Computed properties of Ca2MgTe3 (P-3m1)

Ca2MgTe3 was modelled from Ca2MgS3 (P-3m1) by replacing S by Te.

Method
Structure relaxed by r2SCAN in the program VASP. Also run on that structure: G0W0@LDA (ABINIT).

Computing times, on virtual CPUs of a shared Intel Xeon server
Method | k-points | One run
r2SCAN (VASP) | 7×7×3 | not given
HLE17 (VASP) | 7×7×3 | not given
GLLB-SC (GPAW) | 7×7×3 | 2.9 min on 2 CPUs
PBE0-1/3 (VASP) | 4×4×1 | not given
HSE06 (VASP) | 4×4×1 | not given
G0W0@LDA (ABINIT) | 3×3×1 | not given
evGW0@r2SCAN (VASP) | 4×4×1 | not given
One run is the wall time to compute the 6-atom cell from scratch, at fixed geometry with those k-points, plus any analysis of its bands, orbitals and charges, which differs between methods.

The G0W0@LDA k-mesh misses a band edge, which was reached by a step of 0.42 eV along the r2SCAN bands. Spin-orbit coupling is left out of the properties listed below, though the crystal holds Te. For the thermal conductivity, force constants were fitted to randomly displaced supercells, with k-meshes of their own, for the phonons' Boltzmann equation with three-phonon, four-phonon and isotope scattering. The crystal is perfect, ordered and at its 0 K volume, and conduction and scattering by electrons are left out. With r2SCAN or PBEsol, half of about 90 measured crystals came within a fifth and nine in ten within a factor of 2, not counting the softest and most anharmonic, for which no value is given. Heat that tunnels between modes is added, by Wigner's formula. Where no program gave Born charges under r2SCAN, PBEsol's were used, which in eleven tests changed a value by up to 4%. Where vibrations are sensitive to thermal motion, as here, PBEsol has typically come out a sixth too low. A random alloy can conduct several times less than an ordered one, and tens of times less if its masses differ widely. A learned potential lacks long-range dipole forces, and is typically 10 to 25% from DFT.

Properties
Band gap (eV): r2SCAN gives 2.08, G0W0@LDA gives 2.76
Formation energy (eV/atom): r2SCAN gives −1.593
Volume per atom (Å³): r2SCAN gives 30.42
Mean lattice thermal conductivity at 300 K (W/(m K)): r2SCAN gives 3.14

In r2SCAN the gap is indirect; the valence edge is mainly Te p; the conduction edge is mainly Ca d. The self-consistent evGW0@r2SCAN in the program VASP gives a band gap of 3.21 eV. The machine-learned potential PET-OMAD-S disagrees on the mean lattice thermal conductivity at 300 K, giving 4.21 W/(m K). PBE0-1/3 typically makes a semiconductor's gap 1.1 eV too wide. The hybrid PBE0-1/3 in the program VASP disagrees on the band gap, giving 3.58 eV.

Stability
At 0 K, r2SCAN finds no imaginary vibration at the zone centre.

Structure
data_Ca2MgTe3
_symmetry_space_group_name_H-M 'P-3m1'
_symmetry_Int_Tables_number 164
_cell_length_a 4.408
_cell_length_b 4.408
_cell_length_c 10.845
_cell_angle_alpha 90
_cell_angle_beta 90
_cell_angle_gamma 120
loop_
_atom_site_label
_atom_site_fract_x
_atom_site_fract_y
_atom_site_fract_z
Mg1 0 0 0
Te1 0 0 0.5
Te2 0.6667 0.3333 0.1504
Ca1 0.3333 0.6667 0.3267